Relaxed structures: HfSnSe4

In HfSnSe4, every Se atom was replaced by S or Te. Each began in the structure of HfSnSe4, and the atoms and the lattice relaxed within its symmetry.

HfSnSe4 (P-3m1), relaxed in PBE+D3(BJ) (VASP):
{"group": "P-3m1", "cell": {"a": 3.774, "c": 12.175}, "sites": [["Hf", "1a", 0, 0, 0], ["Se", "2d", "1/3", "2/3", 0.1281], ["Se", "2d", "1/3", "2/3", 0.6325], ["Sn", "1b", 0, 0, 0.5]]}

HfSnSe4 (P-3m1), relaxed in rev-vdW-DF2 (CP2K):
{"group": "P-3m1", "cell": {"a": 3.829, "c": 12.424}, "sites": [["Hf", "1a", 0, 0, 0], ["Se", "2d", "1/3", "2/3", 0.1248], ["Se", "2d", "1/3", "2/3", 0.6317], ["Sn", "1b", 0, 0, 0.5]]}

HfSnTe4 (P-3m1), relaxed in PBE+D3(BJ) (VASP):
{"group": "P-3m1", "cell": {"a": 3.994, "c": 13.084}, "sites": [["Hf", "1a", 0, 0, 0], ["Sn", "1b", 0, 0, 0.5], ["Te", "2d", "1/3", "2/3", 0.1333], ["Te", "2d", "1/3", "2/3", 0.6385]]}

HfSnTe4 (P-3m1), relaxed in LDA (Quantum ESPRESSO):
{"group": "P-3m1", "cell": {"a": 3.954, "c": 12.89}, "sites": [["Hf", "1a", 0, 0, 0], ["Sn", "1b", 0, 0, 0.5], ["Te", "2d", "1/3", "2/3", 0.1336], ["Te", "2d", "1/3", "2/3", 0.6393]]}

HfSnTe4 (P-3m1), relaxed in r2SCAN+rVV10 (VASP):
{"group": "P-3m1", "cell": {"a": 4.042, "c": 13.613}, "sites": [["Hf", "1a", 0, 0, 0], ["Sn", "1b", 0, 0, 0.5], ["Te", "2d", "1/3", "2/3", 0.1261], ["Te", "2d", "1/3", "2/3", 0.6305]]}

HfSnTe4 (P-3m1), relaxed in rev-vdW-DF2 (CP2K):
{"group": "P-3m1", "cell": {"a": 4.078, "c": 13.635}, "sites": [["Hf", "1a", 0, 0, 0], ["Sn", "1b", 0, 0, 0.5], ["Te", "2d", "1/3", "2/3", 0.1268], ["Te", "2d", "1/3", "2/3", 0.6339]]}

HfSnS4 (P-3m1), held on the lattice of HfSnSe4, relaxed in PBE+D3(BJ) (VASP):
{"group": "P-3m1", "cell": {"a": 3.772, "c": 12.173}, "sites": [["Hf", "1a", 0, 0, 0], ["S", "2d", "1/3", "2/3", 0.1134], ["S", "2d", "1/3", "2/3", 0.6191], ["Sn", "1b", 0, 0, 0.5]]}

HfSnS4 (P-3m1), held on the lattice of HfSnSe4, relaxed in LDA (Quantum ESPRESSO):
{"group": "P-3m1", "cell": {"a": 3.731, "c": 11.966}, "sites": [["Hf", "1a", 0, 0, 0], ["S", "2d", "1/3", "2/3", 0.1141], ["S", "2d", "1/3", "2/3", 0.62], ["Sn", "1b", 0, 0, 0.5]]}

HfSnS4 (P-3m1), held on the lattice of HfSnSe4, relaxed in rev-vdW-DF2 (CP2K):
{"group": "P-3m1", "cell": {"a": 3.829, "c": 12.427}, "sites": [["Hf", "1a", 0, 0, 0], ["S", "2d", "1/3", "2/3", 0.1098], ["S", "2d", "1/3", "2/3", 0.6191], ["Sn", "1b", 0, 0, 0.5]]}
